MgZr11Si8 (P4/m)

This crystal was derived from MgTi11Si8 (P4/m; itself made from ScHf5Si4 by substitution) by replacing Ti by Zr.

The geometry is from PBE (GPAW, 550 eV cutoff) under symmetry constraints. Values from the machine-learned potential PET-OMat-S follow a separate relaxation.

Computing times, on virtual CPUs of a shared server
Method | k-points | One run
PBE (GPAW) | 4×4×4 | 5.2 min on 8 CPUs
PET-OMat-S | n/a | under 1 s on 1 CPU
One run is the wall time to compute the 20-atom cell from scratch, at fixed geometry with those k-points, plus any analysis of its bands, orbitals and charges, which differs between methods.

The density of states is a broadened average over interpolated bands, and can be 20% or more from the value at the Fermi level itself.

The crystal is tetragonal (P4/m). Its primitive cell in POSCAR format:
MgZr11Si8
1.0
-7.071 0 0
0 -7.071 0
0 0 7.4492
Mg Si Zr
1 8 11
Direct
0.5 0.5 0
0.1184 0.6232 0
0.8816 0.3768 0
0.6232 0.8816 0
0.3768 0.1184 0
0.123 0.6234 0.5
0.877 0.3766 0.5
0.6234 0.877 0.5
0.3766 0.123 0.5
0.6741 0.1733 0.2507
0.3259 0.8267 0.2507
0.1733 0.3259 0.2507
0.8267 0.6741 0.2507
0 0 0
0.5 0.5 0.5
0.6741 0.1733 0.7493
0.3259 0.8267 0.7493
0.1733 0.3259 0.7493
0.8267 0.6741 0.7493
0 0 0.5

At 0 K, PET-OMat-S finds no imaginary vibration at the zone centre.

Formation energy (eV/atom): PBE gives −0.853, PET-OMat-S gives −0.843
Volume per atom (Å³): PBE gives 18.62, PET-OMat-S gives 18.68
Bulk modulus (GPa): PET-OMat-S gives 122
Density of states within 0.4 eV of E_F (states/eV per atom): PBE gives 0.63

It has no band gap in PBE, and the states at the Fermi level are mainly Zr d.